Relaxed structures: Hf5Ge3

Hydrostatic pressure was applied to Hf5Ge3. The atoms and the lattice relaxed at each pressure.

Hf5Ge3 (P63/mcm), at 4 GPa, relaxed in r2SCAN (VASP):
{"group": "P6_3/mcm", "cell": {"a": 7.878, "c": 5.468}, "sites": [["Ge", "6g", 0, 0.3898, 0.75], ["Hf", "4d", "1/3", "2/3", 0], ["Hf", "6g", 0, 0.2517, 0.25]]}

Hf5Ge3 (P63/mcm), at 4 GPa, relaxed in PBEsol (VASP):
{"group": "P6_3/mcm", "cell": {"a": 7.836, "c": 5.429}, "sites": [["Ge", "6g", 0, 0.3907, 0.75], ["Hf", "4d", "1/3", "2/3", 0], ["Hf", "6g", 0, 0.2507, 0.25]]}

Hf5Ge3 (P63/mcm), at 8 GPa, relaxed in r2SCAN (VASP):
{"group": "P6_3/mcm", "cell": {"a": 7.82, "c": 5.418}, "sites": [["Ge", "6g", 0, 0.3904, 0.75], ["Hf", "4d", "1/3", "2/3", 0], ["Hf", "6g", 0, 0.2506, 0.25]]}

Hf5Ge3 (P63/mcm), at 8 GPa, relaxed in PBEsol (VASP):
{"group": "P6_3/mcm", "cell": {"a": 7.778, "c": 5.38}, "sites": [["Ge", "6g", 0, 0.3913, 0.75], ["Hf", "4d", "1/3", "2/3", 0], ["Hf", "6g", 0, 0.2496, 0.25]]}

Hf5Ge3 (P63/mcm), at 16 GPa, relaxed in r2SCAN (VASP):
{"group": "P6_3/mcm", "cell": {"a": 7.718, "c": 5.332}, "sites": [["Ge", "6g", 0, 0.3913, 0.75], ["Hf", "4d", "1/3", "2/3", 0], ["Hf", "6g", 0, 0.2489, 0.25]]}

Hf5Ge3 (P63/mcm), at 16 GPa, relaxed in PBEsol (VASP):
{"group": "P6_3/mcm", "cell": {"a": 7.679, "c": 5.296}, "sites": [["Ge", "6g", 0, 0.3922, 0.75], ["Hf", "4d", "1/3", "2/3", 0], ["Hf", "6g", 0, 0.248, 0.25]]}
